Triclinic Ag4Tl4S6TeSe from first principles

Ag4Tl4S6TeSe was derived from Ag2Tl2S3Se (C2) by replacing 50% of the Se by Te in an ordered pattern.

VASP relaxed the cell in r2SCAN, with PBE PAW potentials (S, Se, Ag, Te, Tl_d), a 450 eV cutoff, Gaussian smearing of 0.02 eV. That geometry also served for the hybrid HSE06 (VASP). A copy was also relaxed with PBEsol (VASP).

Computing times, on virtual CPUs of a shared AMD EPYC server
Method | k-points | One run
r2SCAN (VASP) | 4×4×3 | not given
r2SCAN (GPAW) | 4×4×3 | 45 min on 8 CPUs
PBEsol (VASP) | 4×4×3 | not given
MS1 (VASP) | 4×4×3 | not given
LC-ωPBE (VASP) | 2×2×2 | not given
HSE06 (VASP) | 2×2×2 | not given
One run is the wall time to compute the 16-atom cell from scratch, at fixed geometry with those k-points, plus any analysis of its bands, orbitals and charges, which differs between methods.

Spin-orbit coupling is left out of the properties listed below, though the crystal holds Te and Tl. The formation energy's elemental references include the S8 molecule.

The crystal is triclinic (P1). Its primitive cell in POSCAR format:
Ag4Tl4S6TeSe
1.0
6.6735 -2.9889 -0.0209
3.9657 2.9883 5.4266
-2.7086 -5.98 5.4501
S Te Se Ag Tl
6 1 1 4 4
Direct
0.3751 0.6229 0.876
0.8785 0.1219 0.3777
0.8767 0.6264 0.1291
0.3778 0.1225 0.6208
0.3735 0.1216 0.1304
0.8728 0.6283 0.6235
0.855 0.1461 0.8566
0.3679 0.6322 0.3646
0.51 0.7555 0.1077
0.0174 0.2687 0.5968
0.4524 0.2592 0.8771
0.9815 0.7571 0.3764
0.0008 0.2543 0.1337
0.498 0.7484 0.6259
0.0017 0.7418 0.8761
0.5065 0.2476 0.3735

Method | Band gap (eV) | Formation energy (eV/atom) | Volume per atom (Å³)
r2SCAN | 0.00 | −0.215 | 27.13
HSE06 | 0.32 | n/a | n/a
PBEsol | 0.00 | −0.129 | 26.31

It has no band gap in r2SCAN.

At 0 K, the machine-learned potential PET-MAD-S 1.6 finds no imaginary vibration at the zone centre.